Computed properties of PbSi6C4Ge3 (R3m)

This crystal was built from SnSi6C4Ge3 (R3m; itself made from SiC by substitution) by replacing Sn by Pb.

Method
VASP relaxed the cell in PBE, with PBE PAW potentials (C, Si, Ge_d, Pb_d), a 520 eV cutoff, Gaussian smearing of 0.1 eV. A copy was also relaxed with the machine-learned potential MACE-MPA-0.

Computing times, on virtual CPUs of a shared server
Method | k-points | One run
PBE (VASP) | 10×10×10 | 3.3 min on 12 CPUs
MACE-MPA-0 | n/a | under 1 s on 1 CPU
One run is the wall time to compute the 14-atom cell from scratch, at fixed geometry with those k-points, plus any analysis of its bands, orbitals and charges, which differs between methods.

A machine-learned potential finds that this structure, once disturbed, distorts and gains at least 113 meV per atom. The density of states is a broadened average over interpolated bands, and can be 20% or more from the value at the Fermi level itself. The formation energy's elemental references include diamond-cubic C.

Structure
The crystal is trigonal (R3m). Its primitive cell in POSCAR format:
PbSi6C4Ge3
1.0
1.6036 2.7775 0
-1.6036 2.7775 0
0 -1.8517 23.8123
C Si Ge Pb
4 6 3 1
Direct
0.1622 0.1622 0.4865
0.5305 0.5305 0.5915
0.7936 0.7936 0.3808
0.9517 0.9517 0.8552
0.1885 0.1885 0.5656
0.2778 0.2778 0.8333
0.4516 0.4516 0.3547
0.557 0.557 0.6709
0.8201 0.8201 0.4602
0.9788 0.9788 0.9363
0.2435 0.2435 0.7304
0.4168 0.4168 0.2503
0.6673 0.6673 0.002
0.7108 0.7108 0.1324

Properties
Method | Formation energy (eV/atom) | Volume per atom (Å³) | Bulk modulus (GPa) | Density of states within 0.4 eV of E_F (states/eV per atom)
PBE | 0.182 | 15.15 | n/a | 0.25
MACE-MPA-0 | 0.130 | 15.26 | 79 | n/a

It has no band gap in PBE.

Stability
At 0 K, MACE-MPA-0 finds it unstable, with imaginary vibration in a supercell of 56 atoms (down to 182i cm⁻¹). In PBE it is unstable against its elements.